NaV5Nb4O18 (Cm)

The starting structure is that of NaBi5Nb4O18 (Cm), with Bi replaced by V.

Method
VASP relaxed the atoms and the lattice in PBE+U, with PBE PAW potentials (O, Na_pv, V_pv, Nb_pv), a 520 eV cutoff, Gaussian smearing of 0.05 eV, U = 3.25 eV on V d and 5×4×5 k-points along the computed cell's own vectors. r2SCAN was run once at that geometry, with no U, from the same starting spins. The spins are collinear and spin–orbit coupling is left out, so no moment has an orbital part. An atom's moment is the part within a sphere round it, so the atoms' moments needn't add up to the cell's. In a test, such moments on V to Ni lay typically 0.2 to 0.4 μB from measured ordered moments. In a test, a search of spin orders like the one below ended with antiparallel spins for three in four known antiferromagnets, and with parallel ones for seven in eight ferromagnets.

Computing times, on virtual CPUs of a shared server
Method | k-points | Work | Runs | Total CPU time
PBE+U (VASP) | 5×4×5 | 1 cell of 28 atoms, relaxed | 8 | 23 h
r2SCAN (VASP) | 5×4×5 | 1 cell of 28 atoms, fixed geometry | 1 | 5.6 h
A total includes any relaxation, mostly from another method's geometry, and further runs for band edges, spin states, other properties or references, whose cells and meshes can differ.

The PBE+U formation energy is against the pure elements, each relaxed by the same method but with no U on V. It includes the fitted corrections of Wang et al. (2021) that the Materials Project uses: −0.687 eV for each O and −1.700 eV for each V. In a test on known compounds, such values lay typically 0.05 eV per atom from measured enthalpies, and over 0.18 in one case of ten. It doesn't show whether the crystal is stable against other compounds.

Results
Net spin moment of the 28-atom cell: PBE+U gives 2.00 μB, r2SCAN gives 2.00 μB
Formation energy: PBE+U gives −2.691 eV/atom
Volume: PBE+U gives 11.44 Å³ per atom

In PBE+U the state given has antiparallel spins that don't cancel, and a gap at the computed k-points. Its spins started with sizes of 3 μB on V. The crystal was first relaxed from a start with parallel spins, and two other patterns of signs were then tried at that geometry. The lower lay 16 meV per atom of V below the first state, so it was relaxed in its turn and is the one given. The first had parallel spins, with a net moment of 10.00 μB for this cell. An order that wasn't tried may lie lower. The relaxation kept the symmetry of the atoms and their starting spins. Any distortions of under 0.02 Å were then averaged out.

Structure
The crystal is monoclinic (Cm). Its 28-atom cell in JSON:
{"lattice_angstrom": [[5.11, 0.0, 0.05], [-0.0068, 0.0, 5.3935], [2.555, -11.6173, 0.025]], "species": ["O", "O", "O", "O", "O", "O", "O", "O", "O", "O", "O", "O", "O", "O", "O", "O", "O", "O", "Na", "V", "V", "V", "V", "V", "Nb", "Nb", "Nb", "Nb"], "fractional": [[0.4784, 0.1703, 0.114], [0.5924, 0.1703, 0.886], [0.4797, 0.7082, 0.8884], [0.3681, 0.7082, 0.1116], [0.7381, 0.9059, 0.6797], [0.4179, 0.9059, 0.3203], [0.2679, 0.4123, 0.3183], [0.5862, 0.4123, 0.6817], [0.9531, 0.0951, 0.2289], [0.182, 0.0951, 0.7711], [0.0212, 0.5795, 0.7916], [0.8128, 0.5795, 0.2084], [0.9092, 0.8742, 0.0], [0.1445, 0.33, 0.0], [0.7547, 0.3434, 0.47], [0.2247, 0.3434, 0.53], [0.2365, 0.8438, 0.531], [0.7676, 0.8438, 0.469], [0.7357, 0.4654, 0.0], [0.0844, 0.103, 0.4209], [0.5053, 0.103, 0.5791], [0.9099, 0.6026, 0.5756], [0.4855, 0.6026, 0.4244], [0.2937, 0.9814, 0.0], [0.8605, 0.9166, 0.8191], [0.6796, 0.9166, 0.1809], [0.1679, 0.424, 0.1747], [0.3426, 0.424, 0.8253]]}

Spin moments in μB, in the same order of atoms:
PBE+U: −0.01 −0.01 −0.01 −0.01 0.02 −0.02 −0.02 0.02 0.01 0.01 0.00 0.00 0.00 −0.01 0.01 −0.01 −0.01 0.01 0.00 1.89 −1.89 −1.88 1.88 1.85 −0.02 0.03 0.04 0.00
r2SCAN: −0.01 −0.01 −0.01 −0.01 0.02 −0.02 −0.02 0.02 0.01 0.01 0.00 0.00 0.01 −0.01 0.02 −0.02 −0.02 0.02 0.00 1.82 −1.82 −1.81 1.81 1.77 −0.03 0.06 0.07 0.00